Relaxed structures from a DFT study of As on O's site in BaTiO3 (P4mm)

They can include metastable forms and reference structures, such as a clean host or a free molecule. Learned potentials proposed many of the starting structures, and made any amorphous part.

A periodic cell (AsBa12O35Ti12, charge -1), relaxed in r2SCAN:
60
Lattice="-3.972 -7.944 -4.1134 3.972 -7.944 4.1134 -7.944 3.972 4.1134" pbc="T T T"
Ti -5.908 -5.968 -2.136
O -1.975 -11.919 -2.022
O -3.943 -9.93 -2.035
O -5.957 -7.928 -2.027
O -7.943 -5.955 -2.027
O -1.972 -7.984 -1.856
O -4.013 -5.95 -1.859
Ti -1.99 -5.959 -1.821
O -1.977 -3.933 -1.847
Ba -0.105 -11.816 -0.023
Ba -3.987 -7.954 -0.003
Ba 0.031 -7.979 0.036
Ba -7.837 -4.071 -0.016
Ba -4.011 -3.942 0.036
Ba 0.028 -3.931 0.03
Ba -0.117 -0.11 -0.026
O -1.928 -13.895 0.106
O -1.971 -9.918 0.098
O -5.95 -5.957 0.104
O -9.913 -5.889 0.097
O -6.012 -1.982 0.123
O -2.014 -1.994 0.103
O -1.972 -5.961 0.172
Ti -6.009 -9.936 1.828
Ti 1.944 -9.996 2.017
O -3.93 -9.934 1.956
Ti -2.054 -9.924 1.972
O -5.962 -7.924 1.962
Ti -5.964 -6.008 1.963
Ti -9.955 -5.9 1.994
Ti -6.029 -1.983 2.016
Ti -2.049 -2.001 2.014
O -1.974 -11.905 2.105
O 0.02 -9.929 2.118
O -1.969 -7.951 2.126
O 1.988 -7.922 2.102
O -7.923 -5.955 2.101
O -3.962 -5.963 2.118
Ti -1.965 -5.953 2.061
O 0.002 -5.958 2.109
O -5.953 -3.97 2.12
O -1.982 -3.984 2.104
O -3.963 -1.984 2.095
O -5.949 0.004 2.105
O -7.909 -1.982 2.254
O -1.978 -1.987 4.023
As -5.958 -9.942 4.146
Ba 0.002 -7.955 4.109
Ba -3.876 -7.845 4.118
Ba -4.017 -4.002 4.078
Ba 0.029 -3.98 4.07
Ba -4.004 0.028 4.063
O -5.958 -6.02 4.24
O -1.944 -5.957 4.168
O -5.969 -1.981 4.19
O -1.983 -4.002 6.047
O -3.992 -1.989 6.039
Ti -1.97 -5.909 6.08
Ti -5.937 -1.992 6.056
O -3.944 -5.959 6.208

A periodic cell (AsBa12O35Ti12, charge +1), relaxed in r2SCAN:
60
Lattice="-3.972 -7.944 -4.1134 3.972 -7.944 4.1134 -7.944 3.972 4.1134" pbc="T T T"
O -3.544 -5.963 -2.571
Ti -6.1 -5.96 -2.202
O -1.988 -11.895 -2.024
O -3.952 -9.906 -2.029
O -5.906 -7.886 -2.025
O -7.922 -5.949 -2.043
O -1.883 -8.001 -1.799
O -1.902 -3.925 -1.795
Ti -1.75 -5.985 -1.678
Ba -0.159 -11.762 -0.068
Ba -3.976 -7.957 -0.015
O -5.872 -5.945 0.033
Ba -7.859 -4.045 0.004
Ba -3.981 -3.96 0.013
O -2.015 -13.885 0.065
Ba 0.072 -8.017 0.074
O -9.925 -5.871 0.086
Ba 0.067 -3.922 0.07
O -5.982 -1.988 0.125
O -2.022 -1.991 0.129
O -2.058 -9.925 0.191
O -2.046 -5.966 0.178
Ti -6.044 -9.927 1.816
O -5.963 -7.917 1.949
Ti -5.947 -6.011 1.917
Ti 1.925 -10.023 2.006
Ti -2.049 -9.918 2.032
Ti -9.943 -5.89 1.955
Ti -5.917 -1.989 1.993
Ti -2.007 -2.004 1.995
O -1.944 -11.951 2.117
O -0.014 -9.953 2.132
O -1.998 -7.965 2.145
O 1.971 -7.933 2.101
O -7.907 -5.954 2.055
O -3.97 -5.965 2.131
Ti -1.981 -5.953 2.129
O -0.033 -5.956 2.094
O -5.935 -3.959 2.102
O -1.987 -3.967 2.115
O -3.96 -1.968 2.101
O -5.939 0.018 2.098
O -4.055 -9.945 2.178
O -7.857 -1.985 2.254
Ba 3.803 -8.079 4.044
Ba -0.013 -7.963 4.089
Ba -3.925 -7.878 4.13
Ba -4.039 -3.995 4.079
Ba -0.005 -3.952 4.07
O -1.99 -1.974 4.074
Ba -4.008 0.031 4.067
O -1.975 -5.966 4.155
O -5.961 -1.977 4.215
As -6.133 -9.926 4.28
O -5.974 -6.039 4.26
Ti -2.066 -5.91 6.078
O -1.999 -4.013 6.056
Ti -5.961 -1.994 6.067
O -3.995 -1.984 6.093
O -3.942 -5.962 6.189

A periodic cell (AsBa12O35Ti12, charge +1, atomic moments summing to 1.3 μB), relaxed in r2SCAN:
60
Lattice="-3.972 -7.944 -4.1134 3.972 -7.944 4.1134 -7.944 3.972 4.1134" pbc="T T T"
Ti -5.931 -5.971 -2.169
O -3.929 -9.916 -2.052
O -1.969 -11.89 -2.034
O -5.944 -7.934 -2.038
O -7.923 -5.95 -2.031
O -1.962 -7.933 -1.918
O -3.948 -5.955 -1.93
O -1.973 -3.978 -1.911
Ti -1.996 -5.974 -1.681
Ba -3.936 -11.916 -0.034
Ba -0.133 -11.801 -0.028
Ba -3.989 -7.957 0.005
Ba 0.023 -7.987 0.043
Ba -7.813 -4.087 -0.018
Ba -4.018 -3.945 0.04
Ba 0.022 -3.939 0.031
Ba -0.137 -0.115 -0.038
O -1.928 -13.893 0.095
O -1.989 -9.907 0.124
O -5.933 -5.969 0.119
O -9.91 -5.893 0.069
O -6.01 -1.983 0.122
O -1.998 -2.005 0.085
O -1.969 -5.962 0.181
Ti -6.02 -9.93 1.735
O -3.971 -9.932 2.03
Ti -2.057 -9.92 1.986
O -5.964 -7.962 2.025
Ti -5.967 -5.998 1.977
Ti -9.964 -5.927 1.954
Ti -6.024 -1.99 1.989
Ti -2.052 -2 1.973
O -1.966 -11.914 2.113
O 0.02 -9.939 2.114
O -1.969 -7.943 2.143
O 1.991 -7.932 2.092
O -7.921 -5.951 2.095
O -3.952 -5.966 2.131
O 0.013 -5.952 2.117
Ti -1.978 -5.945 2.141
O -5.959 -3.971 2.122
O -1.975 -3.982 2.102
O -3.965 -1.983 2.084
O -5.95 0.018 2.101
O -7.936 -1.979 2.211
O -1.972 -1.99 4.011
Ba -3.998 0.026 4.045
Ba 0.001 -7.955 4.11
Ba -3.87 -7.84 4.131
Ba -4.024 -3.996 4.074
As -5.951 -9.939 4.156
O -5.961 -6.018 4.235
O -1.957 -5.942 4.167
O -5.969 -1.977 4.206
Ti -6.011 -6.023 6.11
Ti -1.983 -5.919 6.117
O -1.983 -3.971 6.11
Ti -5.963 -2.003 6.056
O -3.963 -1.985 6.086
O -3.933 -5.958 6.2

A periodic cell (AsBa12O35Ti12, charge +3), relaxed in r2SCAN:
60
Lattice="-3.972 -7.944 -4.1134 3.972 -7.944 4.1134 -7.944 3.972 4.1134" pbc="T T T"
O -3.744 -5.985 -2.256
Ti -6.062 -5.952 -2.212
O -3.949 -9.902 -2.08
O -5.92 -7.915 -2.064
O -1.893 -8.054 -1.911
Ti -1.616 -6.309 -1.543
Ba -0.346 -11.596 -0.187
Ba -3.958 -4.011 -0.064
O -5.955 -9.919 0.032
Ba -4.023 -7.963 -0.009
O -9.947 -5.92 0.013
Ba -7.915 -3.996 -0.031
O -1.966 -2.058 0.045
O -1.983 -13.866 0.061
Ba 0.109 -8.052 0.132
O -5.893 -5.952 0.057
O -5.954 -1.993 0.123
O -2.117 -9.839 0.215
O -1.999 -5.946 0.224
Ti -6.03 -9.918 1.833
Ti -10 -5.976 1.829
Ti -5.964 -5.994 1.918
Ti -1.984 -2.024 1.915
Ti -2.092 -9.922 2.044
O -7.927 -5.93 1.997
O 1.929 -3.937 2.003
Ti -5.849 -2.062 1.96
O -3.944 -13.875 2.065
O -1.978 -11.911 2.104
O -5.98 -11.841 2.147
O 0.041 -9.97 2.102
O -7.948 -9.892 2.097
O 1.999 -7.996 2.079
O -5.955 -7.932 2.068
O -3.937 -5.97 2.127
Ti -1.993 -5.974 2.14
O 0.031 -5.965 2.116
O -5.884 -3.973 2.094
O -1.951 -3.943 2.116
O -3.931 -1.981 2.072
O -5.932 0.042 2.092
O -4.03 -9.897 2.205
O -1.948 -7.928 2.18
O -7.809 -2.084 2.238
Ba 3.862 -8.014 4.018
Ba -3.96 0.013 4.032
Ba 0.01 -7.958 4.095
Ba -3.886 -7.88 4.083
Ba -3.979 -3.983 4.079
Ba -0.037 -3.959 4.097
Ba -7.914 -0.004 4.104
O -5.967 -5.995 4.217
O -1.978 -5.925 4.195
O -5.922 -1.999 4.231
As -6.429 -9.432 4.771
O -5.902 -8.164 6.018
Ti -2.048 -5.993 6.095
Ti -6.004 -5.928 6.056
Ti -5.971 -1.961 6.059
O -3.955 -5.999 6.187

A periodic cell (AsBa12O35Ti12, atomic moments summing to 0.6 μB), relaxed in r2SCAN:
60
Lattice="-3.972 -7.944 -4.1134 3.972 -7.944 4.1134 -7.944 3.972 4.1134" pbc="T T T"
Ti -5.956 -5.973 -2.156
O -1.961 -11.919 -2.025
O -3.935 -9.932 -2.043
O -5.935 -7.927 -2.028
O -7.91 -5.96 -2.031
O -3.938 -5.954 -1.926
O -1.961 -7.995 -1.841
O -1.974 -3.927 -1.834
Ti -2.009 -5.953 -1.739
Ba -0.118 -11.821 -0.019
Ba -3.987 -7.958 0.002
Ba 0.022 -7.975 0.039
Ba -7.833 -4.084 -0.021
Ba -4.012 -3.945 0.044
Ba 0.023 -3.941 0.031
Ba -0.117 -0.09 -0.025
O -1.934 -13.896 0.1
O -1.99 -9.929 0.127
O -5.928 -5.95 0.09
O -9.913 -5.886 0.085
O -6.005 -1.983 0.112
O -2.002 -1.981 0.101
O -1.958 -5.965 0.176
Ti -6.02 -9.934 1.777
Ti 1.929 -9.991 2.011
O -3.967 -9.931 2.029
Ti -2.056 -9.925 1.989
O -5.959 -7.918 1.951
Ti -5.979 -6.015 1.953
Ti -9.966 -5.899 1.986
Ti -6.026 -1.988 1.985
Ti -2.051 -2.005 1.987
O -1.962 -11.913 2.113
O 0.013 -9.927 2.118
O -1.971 -7.949 2.131
O 2 -7.931 2.1
O -7.908 -5.958 2.095
O -3.945 -5.957 2.12
Ti -1.995 -5.952 2.107
O 0.022 -5.958 2.119
O -5.958 -3.955 2.118
O -1.973 -3.98 2.103
O -3.966 -1.98 2.088
O -5.95 0.004 2.101
O -7.941 -1.977 2.194
O -1.973 -1.984 4.019
Ba -4.009 0.022 4.048
Ba -0.005 -7.953 4.112
Ba -3.88 -7.838 4.123
Ba -4.025 -3.991 4.069
Ba 0.028 -3.974 4.075
As -5.964 -9.951 4.154
O -5.96 -6.023 4.241
O -1.946 -5.962 4.153
O -5.966 -1.981 4.208
O -1.972 -4.012 6.033
Ti -1.999 -5.905 6.089
Ti -5.974 -1.989 6.065
O -3.948 -1.992 6.094
O -3.926 -5.953 6.203

A periodic cell (AsBa12O35Ti12, charge +2, atomic moments summing to 0.6 μB), relaxed in r2SCAN:
60
Lattice="-3.972 -7.944 -4.1134 3.972 -7.944 4.1134 -7.944 3.972 4.1134" pbc="T T T"
O -3.529 -5.954 -2.572
Ti -6.114 -5.957 -2.211
O -2.003 -11.859 -2.039
O -3.947 -9.886 -2.039
O -5.908 -7.886 -2.03
O -7.93 -5.938 -2.043
O -1.898 -3.966 -1.863
O -1.881 -7.948 -1.849
Ti -1.716 -6.026 -1.618
Ba -0.209 -11.731 -0.094
Ba -3.981 -7.953 -0.004
Ba -7.854 -4.036 0.002
Ba -3.986 -3.968 0.011
O -2.008 -13.882 0.063
Ba 0.07 -8.032 0.086
O -5.884 -5.962 0.065
O -9.931 -5.872 0.068
Ba 0.058 -3.927 0.071
O -5.983 -1.989 0.139
O -2.02 -2.009 0.118
O -2.06 -9.9 0.191
O -2.048 -5.958 0.196
Ti -6.047 -9.92 1.782
Ti -5.947 -5.991 1.939
Ti -9.955 -5.915 1.926
Ti 1.909 -10.046 1.985
Ti -2.065 -9.914 2.03
O -5.971 -7.966 2.029
Ti -5.907 -1.99 2.001
Ti -2.013 -2.003 1.981
O -1.94 -11.957 2.123
O -0.006 -9.965 2.129
O 1.962 -7.932 2.091
O -3.977 -5.978 2.142
O -0.035 -5.95 2.105
O -7.917 -5.944 2.053
O -5.931 -3.974 2.11
O -1.988 -3.963 2.122
O -3.957 -1.967 2.103
O -5.94 0.032 2.105
O -4.041 -9.943 2.17
O -1.991 -7.957 2.161
Ti -1.975 -5.951 2.156
O -7.844 -1.991 2.274
Ba 3.776 -8.093 4.02
Ba -0.016 -7.965 4.09
Ba -3.914 -7.886 4.133
Ba -4.037 -4 4.083
Ba -0.002 -3.948 4.074
O -1.985 -1.973 4.075
Ba -4.005 0.037 4.068
O -5.979 -6.039 4.248
O -1.984 -5.944 4.177
O -5.965 -1.976 4.215
As -6.201 -9.912 4.333
Ti -2.074 -5.923 6.102
O -2.008 -3.966 6.143
Ti -5.962 -2.015 6.057
O -4.007 -1.976 6.082
O -3.946 -5.962 6.188

A periodic cell (AsBa12O35Ti12, charge +5), relaxed in r2SCAN:
60
Lattice="-3.972 -7.944 -4.1134 3.972 -7.944 4.1134 -7.944 3.972 4.1134" pbc="T T T"
O -3.778 -6.143 -2.48
Ti -6.079 -5.925 -2.243
O -3.926 -9.924 -2.05
O -1.975 -11.877 -2.029
O -7.943 -5.947 -2.048
O -1.869 -7.957 -1.926
Ti -1.684 -6.165 -1.588
Ba -4.006 -7.943 -0.056
Ba -4.014 -3.981 -0.057
Ba -0.164 -0.294 -0.071
Ba -3.98 -11.88 -0.019
Ba -0.264 -11.485 -0.043
O -5.995 -9.915 0.031
Ba -7.885 -4.025 -0.042
O -5.895 -5.979 0.061
O -9.934 -5.921 0.052
O -1.992 -5.911 0.141
O -2.01 -2.131 0.05
O -5.972 -1.979 0.105
O -2.092 -9.811 0.189
Ti -5.808 -9.969 1.813
Ti -6.002 -6.028 1.916
Ti -9.982 -5.943 1.889
Ti -5.872 -2.061 1.936
Ti -2.042 -1.98 1.931
Ti -1.987 -9.791 2.027
O -7.91 -5.918 2.019
O -1.977 -0.05 2.031
O -1.942 -11.997 2.082
O -6.01 -11.861 2.076
O -3.992 -9.939 2.15
O 0.012 -9.929 2.117
O -5.89 -7.937 2.094
O -1.967 -7.927 2.141
O 0.02 -5.952 2.078
O -3.928 -5.93 2.109
Ti 1.818 -5.879 2.073
O -1.956 -3.991 2.129
O -5.924 -3.932 2.082
O -3.953 -1.999 2.068
O -5.926 0.055 2.1
Ti -2.088 -5.874 2.195
O -7.86 -1.972 2.237
O -7.546 -9.765 2.931
Ba -0.018 -7.957 4.111
Ba -3.907 -7.889 4.108
O 1.911 -5.95 4.14
Ba -3.999 -3.962 4.08
Ba -3.975 0.025 4.055
O -5.965 -5.924 4.207
O -1.982 -5.941 4.175
Ba -7.826 -3.987 4.185
Ba -7.872 0.008 4.152
As -6.574 -9.787 4.43
O -5.809 -1.98 4.37
O -6.068 -8.383 5.576
Ti -5.968 -5.835 6.035
Ti -2.016 -6.015 6.093
O -4.013 -6.067 6.176
O -5.912 -3.993 6.215

A periodic cell (AsBa12O35Ti12, charge +4, atomic moments summing to 0.8 μB), relaxed in r2SCAN:
60
Lattice="-3.972 -7.944 -4.1134 3.972 -7.944 4.1134 -7.944 3.972 4.1134" pbc="T T T"
O -3.697 -6.009 -2.333
Ti -6.096 -5.963 -2.21
O -3.955 -9.89 -2.072
O -5.92 -7.904 -2.059
O -1.906 -8.006 -1.935
Ti -1.643 -6.27 -1.516
Ba -0.378 -11.555 -0.168
O -5.966 -9.912 0.033
Ba -4.032 -7.966 0.013
O -9.951 -5.913 0.018
Ba -7.902 -4.004 -0.032
Ba -3.976 -4.002 -0.038
O -1.973 -2.066 0.046
O -1.992 -13.856 0.068
Ba 0.098 -8.036 0.131
O -5.897 -5.964 0.087
O -5.955 -1.991 0.128
O -2.111 -9.831 0.207
O -1.979 -5.962 0.206
Ti -6.025 -9.938 1.828
Ti -10.014 -5.955 1.84
Ti -5.984 -5.996 1.945
Ti -1.991 -2.028 1.916
O -7.932 -5.914 2.012
O 1.929 -3.913 2.01
Ti -5.85 -2.06 1.969
O -3.958 -13.873 2.07
O -1.96 -11.916 2.116
O -5.982 -11.84 2.145
O 0.051 -9.982 2.105
Ti -2.095 -9.924 2.052
O 1.997 -7.989 2.076
O -5.958 -7.938 2.135
O -3.916 -5.959 2.125
O 0.042 -5.955 2.115
O -5.896 -3.962 2.104
O -1.951 -3.944 2.113
O -3.94 -1.979 2.073
O -5.935 0.052 2.099
O -7.932 -9.878 2.159
O -4.02 -9.898 2.198
O -1.938 -7.924 2.177
Ti -2.009 -5.972 2.197
O -7.847 -2.064 2.22
Ba 3.842 -8.041 4.018
Ba -3.963 0.01 4.045
Ba 0.012 -7.965 4.102
Ba -3.865 -7.878 4.086
Ba -3.987 -3.971 4.087
Ba -0.033 -3.949 4.104
Ba -7.915 0.002 4.124
O -5.966 -5.985 4.214
O -1.974 -5.923 4.186
O -5.919 -1.986 4.248
As -6.467 -9.427 4.692
O -5.905 -8.23 5.922
Ti -2.054 -6 6.116
Ti -6.002 -5.886 6.057
Ti -5.986 -1.941 6.081
O -3.962 -6.008 6.187

A periodic cell (AsBa12O35Ti12, charge -1), relaxed in r2SCAN:
60
Lattice="-3.972 -7.944 -4.1134 3.972 -7.944 4.1134 -7.944 3.972 4.1134" pbc="T T T"
Ti -5.922 -5.95 -2.154
O -5.892 -7.947 -1.989
As -1.968 -7.948 -1.956
O -7.923 -5.965 -2.015
O -3.999 -5.802 -2.039
O -1.984 -3.837 -1.945
Ba -7.895 -3.976 -0.107
Ba -3.995 -3.945 0.013
O -1.984 -13.926 0.11
O -5.95 -9.944 0.127
Ba -4.067 -7.94 0.098
Ba 0.084 -7.933 0.111
O -5.95 -5.951 0.104
O -5.95 -1.985 0.098
O -1.991 -1.97 0.11
O -1.999 -10.031 0.154
O -2 -5.843 0.162
Ti -9.959 -6.202 1.871
Ti -6 -1.975 1.949
Ti -9.953 -1.749 1.88
Ti -5.967 -9.923 1.998
Ti -1.995 -9.943 1.957
Ti -6.017 -5.958 1.965
Ti -2.008 -5.939 1.967
Ti -1.966 -2.006 1.961
O -1.988 -11.912 2.118
O -7.942 -9.953 2.092
O -3.97 -9.928 2.114
O 0.01 -9.903 2.108
O -5.943 -7.953 2.1
O -1.992 -7.936 2.094
O 1.996 -7.945 2.13
O -7.91 -6.117 2.056
O 0.007 -5.974 2.112
O -3.983 -5.945 2.117
O -6.02 -3.97 2.109
O -0.035 -2.153 2.067
O -3.965 -1.992 2.099
O -7.898 -1.821 2.058
O -5.911 0.01 2.072
O -5.944 -11.915 2.153
O 1.992 -4.108 2.172
O -2.017 -3.973 2.151
Ba -3.931 -0.045 4.038
O -5.962 -9.768 4.14
Ba -7.97 -7.921 4.077
Ba -3.937 -7.898 4.054
Ba -0.01 -7.943 4.112
Ba -3.961 -3.968 4.074
Ba -0.026 -3.998 4.12
Ba -7.97 -0.023 4.076
O -5.958 1.82 4.129
O -5.962 -5.943 4.215
O -1.979 -5.944 4.237
O -5.954 -1.989 4.217
Ti -1.978 -5.982 6.102
Ti -5.96 -5.922 6.077
Ti -5.96 -2.023 6.079
O -3.964 -5.947 6.201
Ba -4.015 -3.979 8.143

A periodic cell (AsBa12O35Ti12, charge +1), relaxed in r2SCAN:
60
Lattice="-3.972 -7.944 -4.1134 3.972 -7.944 4.1134 -7.944 3.972 4.1134" pbc="T T T"
Ti -6.058 -5.999 -2.118
O -5.926 -7.97 -1.956
O -3.563 -6.415 -2.002
O -7.888 -5.953 -2.012
As -2.186 -7.797 -1.916
Ba -7.884 -3.986 -0.078
Ba -3.936 -4.001 -0.002
O -1.931 -13.944 0.15
Ba 0.051 -7.902 0.068
O -5.954 -5.945 0.107
O -5.903 -2.007 0.085
O -1.982 -1.972 0.123
O -1.995 -10.035 0.178
O -5.951 -9.945 0.151
Ba -4.105 -7.988 0.222
O -1.925 -5.842 0.218
Ti -9.688 -1.636 1.757
Ti -9.967 -6.19 1.882
Ti -5.883 -2.015 1.923
Ti -5.982 -10.005 2.01
Ti -1.978 -9.921 1.976
Ti -5.945 -5.948 1.982
Ti -1.929 -5.904 1.994
Ti -1.944 -1.984 1.966
O -7.856 -1.825 2.025
O -1.828 -12.029 2.142
O -3.937 -9.966 2.128
O -7.941 -9.944 2.11
O 0.028 -9.885 2.094
O -1.977 -7.957 2.104
O 1.993 -7.94 2.097
O -6.038 -7.847 2.104
O -4.021 -5.923 2.113
O -8.089 -5.843 2.097
O 1.99 -4.065 2.137
O -5.993 -3.926 2.112
O -0.018 -2.103 2.083
O -3.961 -1.999 2.106
O -5.897 0.021 2.069
O -5.948 -11.894 2.164
O 1.922 -11.777 2.15
O 0.027 -5.969 2.153
O -1.986 -3.969 2.17
Ba -3.879 -7.859 3.997
O -5.876 -9.718 4.064
Ba -7.981 -7.92 4.069
Ba 0.005 -7.948 4.1
Ba -3.952 -3.965 4.076
Ba -0.009 -3.989 4.136
Ba -7.951 -0.008 4.089
Ba -3.939 -0.048 4.085
O -5.962 1.851 4.134
O -5.979 -5.927 4.197
O -5.952 -1.98 4.237
O -1.961 -5.934 4.252
Ti -6.01 -5.896 6.041
Ti -2.051 -6.03 6.111
Ti -5.947 -2.025 6.074
O -3.959 -5.973 6.18
Ba -4.044 -4.003 8.099

A periodic cell (AsBa12O35Ti12, charge +3), relaxed in r2SCAN:
60
Lattice="-3.972 -7.944 -4.1134 3.972 -7.944 4.1134 -7.944 3.972 4.1134" pbc="T T T"
Ti -6.023 -6.083 -2.257
O -1.958 -11.944 -2.018
O -3.876 -9.861 -2.032
O -5.922 -7.938 -2.044
O -4.092 -5.875 -1.902
Ti -2.355 -5.534 -1.642
Ba -7.725 -4.087 -0.433
O -1.948 -13.934 0.04
O -5.957 -9.914 0.041
O -1.947 -9.84 -0.012
Ba -4.035 -7.938 0.043
Ba 0.013 -3.97 0.026
O -9.884 -5.959 0.102
Ba -4.116 -3.851 0.108
O -1.987 -1.991 0.12
Ba 0.069 -7.947 0.188
O -5.963 -5.995 0.157
O -2.094 -5.828 0.164
O -6.02 -1.986 0.161
As -9.28 -3.461 1.735
Ti -5.991 -9.935 1.847
Ti -2.005 -9.949 1.841
O -1.914 -11.85 1.942
O -3.926 -9.934 2.026
Ti -9.903 -6.17 1.956
Ti -6.043 -5.927 1.995
Ti -5.932 -1.979 2
Ti -1.973 -2.03 1.95
O -7.881 -9.959 2.112
O 0.012 -9.89 2.105
O -1.985 -7.899 2.076
O 2.007 -7.93 2.119
O -7.925 -6.043 2.147
Ti -2.098 -6 2.138
O 0.047 -5.952 2.104
O -5.989 -3.999 2.121
O -1.964 -3.92 2.137
O -3.996 -1.979 2.096
O -6.048 -0.053 2.126
O -5.922 -8.034 2.156
O -3.957 -5.956 2.158
O -8.061 -2.165 2.233
Ba -0.017 -3.996 4.048
Ba -7.924 -7.975 4.07
Ba -4.03 -8.023 4.116
Ba -0.056 -7.975 4.091
Ba -3.996 -3.968 4.091
Ba -3.97 -0.016 4.054
O -2.012 -5.992 4.17
O -5.966 -5.936 4.235
O -5.947 -1.997 4.236
O -5.918 -10.23 4.59
Ti -2.074 -5.953 6.066
O 0.022 -6.037 6.113
Ti -6.007 -5.897 6.072
Ti -5.992 -2.042 6.089
O -5.887 -7.785 6.215
O -3.936 -5.927 6.21
O -1.942 -4.011 6.165
Ba -4.005 -4.02 8.139

A periodic cell (AsBa12O35Ti12, atomic moments summing to 0.7 μB), relaxed in r2SCAN:
60
Lattice="-3.972 -7.944 -4.1134 3.972 -7.944 4.1134 -7.944 3.972 4.1134" pbc="T T T"
Ti -5.947 -5.957 -2.162
O -5.892 -7.946 -1.985
O -7.918 -5.973 -2.023
O -3.944 -5.868 -2.049
O -1.98 -3.829 -1.951
As -1.96 -7.94 -1.931
Ba -7.901 -3.975 -0.125
Ba -3.993 -3.948 0.006
O -1.973 -13.925 0.111
O -5.944 -9.934 0.121
Ba -4.071 -7.932 0.119
Ba 0.08 -7.928 0.133
O -5.952 -5.939 0.106
O -5.959 -1.991 0.104
O -1.979 -1.962 0.116
O -2.002 -10.027 0.177
O -2.002 -5.837 0.182
Ti -9.976 -6.24 1.838
Ti -9.968 -1.693 1.836
Ti -6.008 -1.986 1.945
Ti -5.978 -9.931 1.987
Ti -1.996 -9.928 1.968
O -7.955 -6.028 2.05
Ti -6.017 -5.941 1.958
Ti -2.008 -5.929 1.977
Ti -1.992 -1.992 1.958
O -7.95 -1.885 2.047
O -5.944 -11.91 2.147
O -1.964 -11.937 2.126
O -7.937 -9.947 2.085
O -3.971 -9.922 2.119
O 0.015 -9.9 2.117
O -5.967 -7.918 2.088
O -1.988 -7.931 2.1
O 2.001 -7.939 2.128
O 0.021 -5.97 2.118
O -3.983 -5.927 2.12
O -6.01 -3.954 2.112
O 0.028 -2.081 2.056
O -3.958 -1.985 2.09
O -5.944 -0.003 2.066
O 2.006 -4.102 2.164
O -1.978 -3.944 2.152
Ba -3.939 -7.887 4.039
Ba -3.931 -0.045 4.035
O -5.969 -9.75 4.12
Ba -7.984 -7.898 4.063
Ba -0.015 -7.941 4.111
Ba -3.96 -3.961 4.071
Ba -0.022 -3.986 4.122
Ba -7.982 -0.033 4.067
O -5.958 1.817 4.115
O -5.971 -5.933 4.217
O -1.979 -5.94 4.235
O -5.959 -1.988 4.215
Ti -1.995 -5.986 6.092
Ti -5.962 -5.903 6.073
Ti -5.965 -2.028 6.074
O -3.966 -5.942 6.196
Ba -4.012 -3.973 8.134

A periodic cell (AsBa12O35Ti12, charge +2, atomic moments summing to 0.6 μB), relaxed in r2SCAN:
60
Lattice="-3.972 -7.944 -4.1134 3.972 -7.944 4.1134 -7.944 3.972 4.1134" pbc="T T T"
Ti -6.087 -5.994 -2.118
O -1.98 -12.002 -1.97
O -5.924 -7.966 -1.957
O -3.546 -6.405 -1.997
O -7.907 -5.948 -2.004
As -2.276 -7.729 -1.887
Ba -7.877 -3.981 -0.07
Ba -0.032 -11.901 -0.033
Ba -3.946 -3.993 -0.012
O -2.002 -9.984 0.114
O -9.953 -5.998 0.124
O -5.964 -5.946 0.103
O -1.913 -5.905 0.142
O -5.903 -1.988 0.08
O -1.988 -1.963 0.118
O -1.937 -13.942 0.157
O -5.974 -9.958 0.157
Ba -4.168 -8.012 0.249
Ti -9.638 -1.582 1.762
Ti -1.988 -9.913 1.948
Ti -1.934 -5.91 1.947
Ti -5.865 -2.005 1.916
Ti -6.003 -10.018 2.01
Ti -9.964 -6.212 1.963
Ti -5.955 -5.947 1.981
Ti -1.95 -1.974 1.958
O -7.841 -1.811 2.033
O -1.851 -12.01 2.124
O -3.932 -9.97 2.117
O -7.944 -9.947 2.125
O 0.019 -9.881 2.067
O -1.984 -7.958 2.082
O -6.036 -7.858 2.122
O 1.986 -7.933 2.09
O 0.023 -5.97 2.133
O -8.075 -5.852 2.117
O -4.015 -5.93 2.085
O -1.993 -3.997 2.12
O -5.991 -3.92 2.101
O -0.035 -2.108 2.111
O -3.96 -1.993 2.104
O -5.898 0.042 2.104
O -5.955 -11.901 2.167
O 1.918 -11.759 2.156
Ba -3.872 -7.85 3.98
O -5.862 -9.773 4.097
Ba -0.008 -7.944 4.087
Ba -3.952 -3.968 4.053
Ba -0.029 -3.997 4.132
Ba -7.94 0.016 4.101
Ba -3.956 -0.035 4.092
O -5.968 -5.922 4.189
O -1.969 -5.937 4.247
Ba -7.876 -3.935 4.154
O -5.948 -1.978 4.242
Ti -6.014 -5.886 6.027
Ti -2.059 -6.015 6.089
Ti -5.958 -2.033 6.068
O -3.964 -5.965 6.181
Ba -4.073 -4.018 8.077

A periodic cell (AsBa12O35Ti12, charge +5), relaxed in r2SCAN:
60
Lattice="-3.972 -7.944 -4.1134 3.972 -7.944 4.1134 -7.944 3.972 4.1134" pbc="T T T"
As -2.672 -7.947 -2.339
Ti -6.055 -6.06 -2.155
O -3.88 -9.416 -1.97
O -3.852 -6.487 -1.965
O -7.955 -5.919 -2.007
Ti -1.754 -10.202 -1.777
Ti -1.752 -5.683 -1.806
Ba -7.808 -3.99 -0.071
Ba -3.957 -11.921 0.005
O -5.943 -9.911 0.045
Ba -7.916 -7.898 -0.029
Ba -0.012 -7.938 0.005
Ba -3.967 -3.952 0.036
O -1.997 -13.903 0.138
O -1.94 -9.999 0.083
O -1.93 -5.878 0.052
O -5.924 -1.955 0.077
O -1.983 -1.973 0.1
O -5.941 -6.002 0.17
Ba -4.045 -7.94 0.304
O -10.017 -5.351 0.579
O -10.015 -2.634 0.566
Ti -6.017 -9.962 1.833
Ti -2.026 -1.914 1.939
O 1.964 -11.888 2.044
Ti -5.902 -5.859 2.009
Ti -1.948 -5.932 2.015
O 0.031 -5.922 2.048
Ti -5.887 -1.872 1.963
O -1.841 -11.949 2.131
O -3.899 -10.018 2.116
Ti -1.993 -10.023 2.06
O 0.041 -9.943 2.06
O -1.945 -7.891 2.064
O -3.929 -5.911 2.111
O -5.981 -3.991 2.098
O 1.963 -3.997 2.058
O -1.86 -3.901 2.093
O -3.97 -1.996 2.078
O -7.899 -1.913 2.145
O -5.916 0.034 2.113
O -2.129 0.001 2.091
O -5.929 -8.113 2.224
O -7.905 -6.043 2.19
Ba -3.935 -7.958 4.045
Ba -0.006 -7.942 4.037
Ba -3.963 -3.942 3.985
O -1.955 -5.949 4.098
O -5.967 -1.932 4.133
Ba -7.875 -8.144 4.164
O -5.958 -5.992 4.158
Ba -7.87 0.2 4.156
Ti -2.019 -5.901 5.906
Ti -6.021 -2.012 5.935
Ti -6.042 -5.93 5.961
O -6.04 -3.963 6.02
O -3.934 -5.996 6.124
O -2.006 -4.009 6.147
O -3.987 -1.985 6.127
Ba -4.275 -3.977 7.764
